Relaxed structures: La2AgGa

In La2AgGa at 6 GPa, every Ga atom was replaced by Al or Pb. Each began in the structure of La2AgGa, and the atoms and the lattice relaxed at 6 GPa within its symmetry.

La2AgAl (P4/mmm), at 6 GPa, relaxed in PBEsol (VASP):
{"group": "P4/mmm", "cell": {"a": 3.437, "c": 8.064}, "sites": [["Ag", "1c", 0.5, 0.5, 0], ["Al", "1d", 0.5, 0.5, 0.5], ["La", "2g", 0, 0, 0.2518]]}

La2AgPb (P4/mmm), at 6 GPa, relaxed in PBEsol (VASP):
{"group": "P4/mmm", "cell": {"a": 3.483, "c": 8.464}, "sites": [["Ag", "1c", 0.5, 0.5, 0], ["La", "2g", 0, 0, 0.234], ["Pb", "1d", 0.5, 0.5, 0.5]]}
